Relaxed structures: Pt7Ga2Sn

Films of Pt7Ga2Sn with (100) faces were cut to different thicknesses. Each has the bulk's composition, and bare surfaces. Indices refer to the conventional cell of the ordered crystal (I4/mmm). The in-plane lattice was held at the bulk's, and all atoms relaxed.

Pt7Ga2Sn (I4/mmm), relaxed in PBEsol:
{"group": "I4/mmm", "cell": {"a": 4.047, "c": 19.718}, "sites": [["Ga", "4e", 0, 0, 0.1756], ["Pt", "2a", 0, 0, 0], ["Pt", "4d", 0, 0.5, 0.25], ["Pt", "8g", 0, 0.5, 0.0994], ["Sn", "2b", 0, 0, 0.5]]}

The (100) surface of Pt7Ga2Sn (I4/mmm), 4.0 Å film, relaxed in r2SCAN:
20
Lattice="19.814 0 0 0 4.0645 0 0 0 15.0237" pbc="T T F"
Ga 6.275 2.032 6.271
Ga 13.538 2.032 6.271
Pt 4.868 0 6.473
Pt 14.946 0 6.473
Pt 7.776 0 6.61
Pt 12.038 0 6.61
Sn 0 2.032 6.553
Pt 9.907 2.032 6.632
Pt 2.101 0 6.654
Pt 17.713 0 6.654
Pt 0 0 8.392
Pt 2.131 2.032 8.413
Pt 7.806 2.032 8.37
Pt 12.008 2.032 8.37
Pt 17.683 2.032 8.413
Sn 9.907 0 8.471
Pt 5.039 2.032 8.55
Pt 14.774 2.032 8.55
Ga 3.632 0 8.753
Ga 16.182 0 8.753

The (100) surface of Pt7Ga2Sn (I4/mmm), 4.0 Å film, relaxed in PBEsol:
20
Lattice="19.7186 0 0 0 4.0472 0 0 0 15.0237" pbc="T T F"
Ga 6.307 2.024 6.214
Ga 13.412 2.024 6.214
Pt 4.913 0 6.536
Pt 14.806 0 6.536
Sn 0 2.024 6.465
Pt 7.821 0 6.63
Pt 11.898 0 6.63
Pt 2.165 0 6.659
Pt 17.554 0 6.659
Pt 9.859 2.024 6.706
Pt 0 0 8.317
Pt 2.038 2.024 8.393
Pt 7.694 2.024 8.364
Pt 12.024 2.024 8.364
Pt 17.68 2.024 8.393
Pt 4.947 2.024 8.488
Pt 14.772 2.024 8.488
Sn 9.859 0 8.558
Ga 3.553 0 8.81
Ga 16.166 0 8.81

The (100) surface of Pt7Ga2Sn (I4/mmm), 6.1 Å film, relaxed in r2SCAN:
30
Lattice="19.814 0 0 0 4.0645 0 0 0 17.0473" pbc="T T F"
Ga 6.399 2.032 6.343
Ga 13.415 2.032 6.343
Sn 0 2.032 6.428
Pt 4.97 0 6.497
Pt 14.844 0 6.497
Pt 1.919 0 6.603
Pt 17.895 0 6.603
Pt 7.925 0 6.683
Pt 11.889 0 6.683
Pt 9.907 2.032 6.669
Pt 0 0 8.524
Ga 3.527 0 8.524
Sn 9.907 0 8.524
Ga 16.287 0 8.524
Pt 2 2.032 8.524
Pt 4.932 2.032 8.524
Pt 7.735 2.032 8.524
Pt 12.079 2.032 8.524
Pt 14.882 2.032 8.524
Pt 17.814 2.032 8.524
Pt 1.919 0 10.445
Pt 7.925 0 10.364
Pt 11.889 0 10.364
Pt 17.895 0 10.445
Pt 9.907 2.032 10.378
Pt 4.97 0 10.551
Pt 14.844 0 10.551
Sn 0 2.032 10.62
Ga 6.399 2.032 10.704
Ga 13.415 2.032 10.704

The (100) surface of Pt7Ga2Sn (I4/mmm), 6.1 Å film, relaxed in PBEsol:
30
Lattice="19.7186 0 0 0 4.0472 0 0 0 17.0473" pbc="T T F"
Ga 6.386 2.024 6.322
Ga 13.332 2.024 6.322
Sn 0 2.024 6.432
Pt 4.964 0 6.52
Pt 14.755 0 6.52
Pt 1.92 0 6.616
Pt 17.799 0 6.616
Pt 7.897 0 6.688
Pt 11.821 0 6.688
Pt 9.859 2.024 6.677
Pt 0 0 8.524
Ga 3.517 0 8.524
Sn 9.859 0 8.524
Ga 16.202 0 8.524
Pt 1.989 2.024 8.524
Pt 4.93 2.024 8.524
Pt 7.705 2.024 8.524
Pt 12.014 2.024 8.524
Pt 14.788 2.024 8.524
Pt 17.73 2.024 8.524
Pt 1.92 0 10.431
Pt 7.897 0 10.359
Pt 11.821 0 10.359
Pt 17.799 0 10.431
Pt 9.859 2.024 10.37
Pt 4.964 0 10.528
Pt 14.755 0 10.528
Sn 0 2.024 10.615
Ga 6.386 2.024 10.725
Ga 13.332 2.024 10.725

The (100) surface of Pt7Ga2Sn (I4/mmm), 8.1 Å film, relaxed in r2SCAN:
40
Lattice="19.814 0 0 0 4.0645 0 0 0 19.071" pbc="T T F"
Ga 6.42 2.032 6.318
Ga 13.394 2.032 6.318
Sn 0 2.032 6.432
Pt 4.979 0 6.487
Pt 14.835 0 6.487
Pt 7.912 0 6.638
Pt 11.902 0 6.638
Pt 9.907 2.032 6.607
Pt 1.817 0 6.653
Pt 17.997 0 6.653
Ga 3.525 0 8.497
Sn 9.907 0 8.476
Ga 16.289 0 8.497
Pt 4.955 2.032 8.477
Pt 7.799 2.032 8.513
Pt 12.015 2.032 8.513
Pt 14.859 2.032 8.477
Pt 1.991 2.032 8.595
Pt 17.823 2.032 8.595
Pt 0 0 8.708
Pt 9.907 2.032 10.363
Pt 7.916 0 10.476
Pt 11.898 0 10.476
Pt 2.108 0 10.558
Pt 4.952 0 10.594
Pt 14.862 0 10.594
Pt 17.706 0 10.558
Sn 0 2.032 10.595
Ga 6.382 2.032 10.574
Ga 13.432 2.032 10.574
Pt 1.995 2.032 12.433
Pt 8.09 2.032 12.418
Pt 11.724 2.032 12.418
Pt 17.819 2.032 12.433
Pt 0 0 12.464
Sn 9.907 0 12.638
Pt 4.928 2.032 12.584
Pt 14.886 2.032 12.584
Ga 3.487 0 12.753
Ga 16.327 0 12.753

The (100) surface of Pt7Ga2Sn (I4/mmm), 8.1 Å film, relaxed in PBEsol:
40
Lattice="19.7186 0 0 0 4.0472 0 0 0 19.071" pbc="T T F"
Ga 6.408 2.024 6.303
Ga 13.311 2.024 6.303
Sn 0 2.024 6.449
Pt 4.963 0 6.507
Pt 14.755 0 6.507
Pt 9.859 2.024 6.621
Pt 1.843 0 6.664
Pt 7.89 0 6.657
Pt 11.829 0 6.657
Pt 17.875 0 6.664
Ga 3.517 0 8.515
Sn 9.859 0 8.509
Ga 16.202 0 8.515
Pt 4.945 2.024 8.469
Pt 7.777 2.024 8.517
Pt 11.941 2.024 8.517
Pt 14.774 2.024 8.469
Pt 1.983 2.024 8.594
Pt 17.735 2.024 8.594
Pt 0 0 8.674
Pt 9.859 2.024 10.397
Pt 7.876 0 10.477
Pt 11.843 0 10.477
Pt 2.082 0 10.554
Pt 4.914 0 10.602
Pt 14.804 0 10.602
Pt 17.637 0 10.554
Sn 0 2.024 10.562
Ga 6.343 2.024 10.556
Ga 13.376 2.024 10.556
Pt 0 0 12.45
Pt 1.969 2.024 12.414
Pt 8.016 2.024 12.407
Pt 11.703 2.024 12.407
Pt 17.749 2.024 12.414
Sn 9.859 0 12.622
Pt 4.896 2.024 12.564
Pt 14.823 2.024 12.564
Ga 3.452 0 12.768
Ga 16.267 0 12.768
